Crystal record: LiBaV2O6 (P4/mmm)

The starting structure is that of NaSrNb2O6 (Cmmm), with Nb replaced by V, Sr replaced by Ba, and Na replaced by Li.

VASP relaxed the atoms and the lattice in PBE+U, with PBE PAW potentials (Li_sv, O, V_pv, Ba_sv_GW), a 520 eV cutoff, Gaussian smearing of 0.05 eV, U = 3.25 eV on V d and 4×4×6 k-points along the computed cell's own vectors. r2SCAN was run once at that geometry, with no U, from the same starting spins. The spins are collinear and spin–orbit coupling is left out, so no moment has an orbital part. An atom's moment is the part within a sphere round it, so the atoms' moments needn't add up to the cell's. In a test, such moments on V to Ni lay typically 0.2 to 0.4 μB from measured ordered moments. In a test, a search of spin orders like the one below ended with antiparallel spins for three in four known antiferromagnets, and with parallel ones for seven in eight ferromagnets.

Computing times, on virtual CPUs of a shared server
Method | k-points | Work | Runs | Total CPU time
PBE+U (VASP) | 4×4×6 | 1 cell of 10 atoms, relaxed | 7 | 55 min
r2SCAN (VASP) | 4×4×6 | 1 cell of 10 atoms, fixed geometry | 1 | 5.3 min
A total includes any relaxation, mostly from another method's geometry, and further runs for band edges, spin states, other properties or references, whose cells and meshes can differ.

A machine-learned potential finds that the relaxed structure, once disturbed, distorts and gains about 154 meV per atom or more. In a metal, r2SCAN tends to overstate moments. The PBE+U formation energy is against the pure elements, each relaxed by the same method but with no U on V. It includes the fitted corrections of Wang et al. (2021) that the Materials Project uses: −0.687 eV for each O and −1.700 eV for each V. In a test on known compounds, such values lay typically 0.05 eV per atom from measured enthalpies, and over 0.18 in one case of ten. It doesn't show whether the crystal is stable against other compounds.

The crystal is tetragonal (P4/mmm). Its 10-atom cell in extended XYZ format, in Å:
10
Lattice="3.8631 -3.8631 0 3.8631 3.8631 0 0 0 3.889" pbc="T T T"
Li 3.863 0 1.944
O 3.863 1.915 0
O 3.863 -1.915 0
O 5.778 0 0
O 1.948 0 0
O 1.932 -1.932 1.944
O 1.932 1.932 1.944
V 1.932 -1.932 0
V 1.932 1.932 0
Ba 0 0 1.944

Spin moments in μB, in the same order of atoms:
PBE+U: 0.00 −0.08 −0.08 −0.08 −0.08 −0.06 −0.06 0.71 0.71 −0.01
r2SCAN: 0.00 −0.05 −0.05 −0.05 −0.05 −0.04 −0.04 0.62 0.62 0.00

Net spin moment of the 10-atom cell: PBE+U gives 1.00 μB, r2SCAN gives 0.99 μB
Formation energy: PBE+U gives −2.508 eV/atom
Volume: PBE+U gives 11.61 Å³ per atom

In PBE+U the state given has parallel spins, and no gap or one of under 0.1 eV. Its spins started with sizes of 3 μB on V. The crystal was first relaxed from a start with parallel spins, and two other patterns of signs were then tried at that geometry. The first state is the one given. The nearest other had antiparallel spins that cancel, and lay 51 meV per atom of V above it. An order that wasn't tried may lie lower. The relaxation kept the symmetry of the atoms and their starting spins. Any distortions of under 0.02 Å were then averaged out. The crystal started in the space group Cmmm and ended in P4/mmm.